Relaxed structures: Pb2HfTiO6

Hydrostatic pressure was applied to Pb2HfTiO6. The atoms and the lattice relaxed at each pressure.

Pb2HfTiO6 (I4mm), relaxed in r2SCAN+SOC (our DFT code):
{"group": "I4mm", "cell": {"a": 5.669, "c": 8.335}, "sites": [["Hf", "2a", 0, 0, 0.2695], ["O", "2a", 0, 0, 0.0376], ["O", "2a", 0, 0, 0.5537], ["O", "8c", 0.2439, 0.2439, 0.8067], ["Pb", "4b", 0, 0.5, 0.4926], ["Ti", "2a", 0, 0, 0.7714]]}

Pb2HfTiO6 (I4mm), relaxed in rev-vdW-DF2 (CP2K):
{"group": "I4mm", "cell": {"a": 5.718, "c": 8.226}, "sites": [["Hf", "2a", 0, 0, 0.2747], ["O", "2a", 0, 0, 0.0354], ["O", "2a", 0, 0, 0.5476], ["O", "8c", 0.2446, 0.2446, 0.7991], ["Pb", "4b", 0, 0.5, 0.0075], ["Ti", "2a", 0, 0, 0.7748]]}

Pb2HfTiO6 (I4mm), at 2.5 GPa, relaxed in r2SCAN (our DFT code):
{"group": "I4mm", "cell": {"a": 5.654, "c": 8.207}, "sites": [["Hf", "2a", 0, 0, 0.2722], ["O", "2a", 0, 0, 0.035], ["O", "2a", 0, 0, 0.5501], ["O", "8c", 0.2436, 0.2436, 0.8044], ["Pb", "4b", 0, 0.5, 0.4979], ["Ti", "2a", 0, 0, 0.7734]]}

Pb2HfTiO6 (I4mm), at 2.5 GPa, relaxed in PBEsol (our DFT code):
{"group": "I4mm", "cell": {"a": 5.635, "c": 8.149}, "sites": [["Hf", "2a", 0, 0, 0.2732], ["O", "2a", 0, 0, 0.0335], ["O", "2a", 0, 0, 0.5484], ["O", "8c", 0.2433, 0.2433, 0.8035], ["Pb", "4b", 0, 0.5, 0.0004], ["Ti", "2a", 0, 0, 0.7741]]}

Pb2HfTiO6 (I4mm), at 2.5 GPa, relaxed in rev-vdW-DF2 (CP2K):
{"group": "I4mm", "cell": {"a": 5.696, "c": 8.136}, "sites": [["Hf", "2a", 0, 0, 0.2771], ["O", "2a", 0, 0, 0.0335], ["O", "2a", 0, 0, 0.5455], ["O", "8c", 0.2444, 0.2444, 0.7964], ["Pb", "4b", 0, 0.5, 0.0126], ["Ti", "2a", 0, 0, 0.7771]]}

Pb2HfTiO6 (I4mm), at 5 GPa, relaxed in r2SCAN (our DFT code):
{"group": "I4mm", "cell": {"a": 5.634, "c": 8.134}, "sites": [["Hf", "2a", 0, 0, 0.2733], ["O", "2a", 0, 0, 0.0335], ["O", "2a", 0, 0, 0.5483], ["O", "8c", 0.2434, 0.2434, 0.8033], ["Pb", "4b", 0, 0.5, 0.0007], ["Ti", "2a", 0, 0, 0.7743]]}

Pb2HfTiO6 (I4mm), at 5 GPa, relaxed in PBEsol (our DFT code):
{"group": "I4mm", "cell": {"a": 5.613, "c": 8.086}, "sites": [["Hf", "2a", 0, 0, 0.274], ["O", "2a", 0, 0, 0.0322], ["O", "2a", 0, 0, 0.5469], ["O", "8c", 0.2432, 0.2432, 0.8025], ["Pb", "4b", 0, 0.5, 0.003], ["Ti", "2a", 0, 0, 0.7747]]}

Pb2HfTiO6 (I4mm), at 5 GPa, relaxed in rev-vdW-DF2 (CP2K):
{"group": "I4mm", "cell": {"a": 5.673, "c": 8.071}, "sites": [["Hf", "2a", 0, 0, 0.2789], ["O", "2a", 0, 0, 0.0321], ["O", "2a", 0, 0, 0.5438], ["O", "8c", 0.2442, 0.2442, 0.7939], ["Pb", "4b", 0, 0.5, 0.0174], ["Ti", "2a", 0, 0, 0.7788]]}

Pb2HfTiO6 (I4mm), at 7.5 GPa, relaxed in r2SCAN (our DFT code):
{"group": "I4mm", "cell": {"a": 5.613, "c": 8.078}, "sites": [["Hf", "2a", 0, 0, 0.274], ["O", "2a", 0, 0, 0.0324], ["O", "2a", 0, 0, 0.547], ["O", "8c", 0.2434, 0.2434, 0.8024], ["Pb", "4b", 0, 0.5, 0.003], ["Ti", "2a", 0, 0, 0.7749]]}

Pb2HfTiO6 (I4mm), at 7.5 GPa, relaxed in PBEsol (our DFT code):
{"group": "I4mm", "cell": {"a": 5.592, "c": 8.037}, "sites": [["Hf", "2a", 0, 0, 0.2744], ["O", "2a", 0, 0, 0.0312], ["O", "2a", 0, 0, 0.5459], ["O", "8c", 0.2431, 0.2431, 0.8018], ["Pb", "4b", 0, 0.5, 0.0052], ["Ti", "2a", 0, 0, 0.7751]]}

Pb2HfTiO6 (I4mm), at 7.5 GPa, relaxed in r2SCAN+SOC (our DFT code):
{"group": "I4mm", "cell": {"a": 5.611, "c": 8.086}, "sites": [["Hf", "2a", 0, 0, 0.2733], ["O", "2a", 0, 0, 0.0327], ["O", "2a", 0, 0, 0.5475], ["O", "8c", 0.2434, 0.2434, 0.8035], ["Pb", "4b", 0, 0.5, 0.001], ["Ti", "2a", 0, 0, 0.7744]]}

Pb2HfTiO6 (I4mm), at 7.5 GPa, relaxed in rev-vdW-DF2 (CP2K):
{"group": "I4mm", "cell": {"a": 5.651, "c": 8.022}, "sites": [["Hf", "2a", 0, 0, 0.2799], ["O", "2a", 0, 0, 0.0311], ["O", "2a", 0, 0, 0.5427], ["O", "8c", 0.2441, 0.2441, 0.7923], ["Pb", "4b", 0, 0.5, 0.0208], ["Ti", "2a", 0, 0, 0.7798]]}
